Orthorhombic Ir2NiCuAl6 from first principles

This crystal was modelled from Ru2NiCuAl6 (Amm2; itself made from Ru2Al3 by substitution) by replacing Ru by Mo, then replacing Mo by Ir.

Method
VASP relaxed the cell in r2SCAN, with PBE PAW potentials (Al, Ni, Cu, Ir), a 500 eV cutoff, Gaussian smearing of 0.1 eV. That geometry also served for the hybrid HSE06 (VASP). A copy was also relaxed with PBEsol (VASP) and the machine-learned potential PET-OMat-S.

Computing times, on virtual CPUs of a shared Intel Xeon server
Method | k-points | One run
r2SCAN (VASP) | 8×8×8 | not given
r2SCAN (GPAW) | 8×8×8 | 6 min on 8 CPUs
PBEsol (VASP) | 8×8×8 | not given
mBEEF (VASP) | 8×8×8 | not given
HSE06 (VASP) | 8×8×8 | not given
PET-OMat-S | n/a | under 1 s on 1 CPU
One run is the wall time to compute the 10-atom cell from scratch, at fixed geometry with those k-points, plus any analysis of its bands, orbitals and charges, which differs between methods. HSE06 (VASP) takes its exact exchange from every second k-point along each axis.

A machine-learned potential finds that this structure, once disturbed, distorts and gains at least 16 meV per atom. The properties listed below are for a state with no moment on Ni. HSE06 tends to make a metal's bands too wide and its moments too large, so a GGA is often nearer to measurement. The density of states is a broadened average over interpolated bands, and can be 20% or more from the value at the Fermi level itself.

Structure
Orthorhombic, Amm2 (No. 38), with a = 4.407 Å, b = 4.408 Å, c = 13.920 Å
Al 2a (0, 0, 0.9985), 2a (0, 0, 0.1947), 2a (0, 0, 0.8053), 2b (1/2, 0, 0.4997), 2b (1/2, 0, 0.6955), 2b (1/2, 0, 0.3089)
Ni 2a (0, 0, 0.3941)
Cu 2b (1/2, 0, 0.1032)
Ir 2a (0, 0, 0.6050), 2b (1/2, 0, 0.8951)

Properties
Method | Formation energy (eV/atom) | Volume per atom (Å³) | Density of states at E_F (states/eV per atom)
r2SCAN | −0.625 | 13.52 | 0.32
HSE06 | n/a | n/a | 0.25
PBEsol | −0.565 | 13.53 | 0.34
PET-OMat-S | −0.564 | 13.86 | n/a

It has no band gap in r2SCAN. It has none in HSE06 either.

Stability
At 0 K, PET-OMat-S finds it unstable, with imaginary vibration at the zone centre (down to 69i cm⁻¹).